Relaxed structures: AlInGa2P4

In AlInGa2P4, one In atom in 4 was replaced by Zn or Cd. All runs used one cell of 32 atoms, in which the atoms and the lattice relaxed.

Zn substituting for In in AlInGa2P4 (I-42m), 1 in 4, relaxed in PBEsol (VASP):
{"group": "I-4m2", "cell": {"a": 7.782, "c": 22.227}, "sites": [["Al", "4e", 0, 0, 0.2514], ["Al", "4f", 0, 0.5, 0.5013], ["Ga", "16j", 0.2448, 0.2487, 0.8768], ["In", "2b", 0, 0, 0.5], ["In", "2c", 0, 0.5, 0.25], ["In", "2d", 0, 0.5, 0.75], ["P", "8i", 0, 0.2362, 0.1848], ["P", "8i", 0, 0.2392, 0.6833], ["P", "8i", 0, 0.2485, 0.9391], ["P", "8i", 0, 0.2639, 0.4347], ["Zn", "2a", 0, 0, 0]]}

Cd substituting for In in AlInGa2P4 (I-42m), 1 in 4, relaxed in PBEsol (VASP):
{"group": "I-4m2", "cell": {"a": 7.813, "c": 22.366}, "sites": [["Al", "4e", 0, 0, 0.249], ["Al", "4f", 0, 0.5, 0.5001], ["Cd", "2a", 0, 0, 0], ["Ga", "16j", 0.2487, 0.2513, 0.8753], ["In", "2b", 0, 0, 0.5], ["In", "2c", 0, 0.5, 0.25], ["In", "2d", 0, 0.5, 0.75], ["P", "8i", 0, 0.2361, 0.6854], ["P", "8i", 0, 0.2382, 0.1842], ["P", "8i", 0, 0.2622, 0.9345], ["P", "8i", 0, 0.2625, 0.4347]]}
